Relaxed structures: Ag

Films of Ag with (0001) faces were cut to different thicknesses. Each has the bulk's composition, and bare surfaces. The in-plane lattice was held at the bulk's, and all atoms relaxed.

The (0001) surface of Ag (P63/mmc), 4.7 Å film, relaxed in PBEsol (VASP):
2
Lattice="2.8649 0 0 -1.4324 2.4811 0 0 0 15.3678" pbc="T T F"
Ag 1.432 0.827 6.504
Ag 0 1.654 8.864

The (0001) surface of Ag (P63/mmc), 7.1 Å film, relaxed in PBEsol (VASP):
3
Lattice="2.8649 0 0 -1.4324 2.4811 0 0 0 17.7357" pbc="T T F"
Ag 1.432 0.827 6.547
Ag 0 1.654 8.868
Ag 1.432 0.827 11.189

The (0001) surface of Ag (P63/mmc), 9.5 Å film, relaxed in PBEsol (VASP):
4
Lattice="2.8649 0 0 -1.4324 2.4811 0 0 0 20.1035" pbc="T T F"
Ag 1.432 0.827 6.56
Ag 0 1.654 8.89
Ag 1.432 0.827 11.214
Ag 0 1.654 13.544

The (0001) surface of Ag (P63/mmc), 11.8 Å film, relaxed in PBEsol (VASP):
5
Lattice="2.8649 0 0 -1.4324 2.4811 0 0 0 22.4713" pbc="T T F"
Ag 1.432 0.827 6.563
Ag 0 1.654 8.904
Ag 1.432 0.827 11.236
Ag 0 1.654 13.568
Ag 1.432 0.827 15.909
